Trigonal TiNb2Al3N6 from first principles

This crystal was modelled from HfNb2Mo3N6 (P3m1; itself made from MoN by substitution) by replacing Hf by Ti, then replacing Mo by Al.

How was it computed?
r2SCAN: meta-GGA DFT (VASP), gave the structure
PET-OMAD-S: machine-learned potential, relaxed for itself

Computing times, on virtual CPUs of a shared server
Method | k-points | One run
r2SCAN (VASP) | 12×12×2 | not given
r2SCAN (GPAW) | 12×12×2 | 5.1 min on 8 CPUs
SCAN (VASP) | 12×12×2 | not given
PET-OMAD-S | n/a | under 1 s on 1 CPU
One run is the wall time to compute the 12-atom cell from scratch, at fixed geometry with those k-points, plus any analysis of its bands, orbitals and charges, which differs between methods.

The density of states is a broadened average over interpolated bands, and can be 20% or more from the value at the Fermi level itself.

Where are the atoms?
data_TiNb2Al3N6
_symmetry_space_group_name_H-M 'P3m1'
_symmetry_Int_Tables_number 156
_cell_length_a 2.883
_cell_length_b 2.883
_cell_length_c 15.765
_cell_angle_alpha 90
_cell_angle_beta 90
_cell_angle_gamma 120
loop_
_atom_site_label
_atom_site_fract_x
_atom_site_fract_y
_atom_site_fract_z
N1 0.6667 0.3333 0.0656
N2 0.3333 0.6667 0.2571
N3 0.6667 0.3333 0.4243
N4 0.3333 0.6667 0.5723
N5 0.6667 0.3333 0.7655
N6 0.3333 0.6667 0.9154
Nb1 0 0 0.1613
Nb2 0 0 0.6692
Al1 0 0 0.9922
Al2 0 0 0.5003
Al3 0 0 0.8383
Ti1 0 0 0.3385

What is known of its stability?
At 0 K, PET-OMAD-S finds no imaginary vibration in a supercell of 48 atoms.

What does the calculation predict?
Property | r2SCAN | PET-OMAD-S
Formation energy (eV/atom) | −1.314 | −1.273
Volume per atom (Å³) | 9.46 | 9.41
Bulk modulus (GPa) | n/a | 271
Density of states within 0.4 eV of E_F (states/eV per atom) | 0.25 | n/a

It has no band gap in r2SCAN, and the states at the Fermi level are mainly Nb d and Ti d.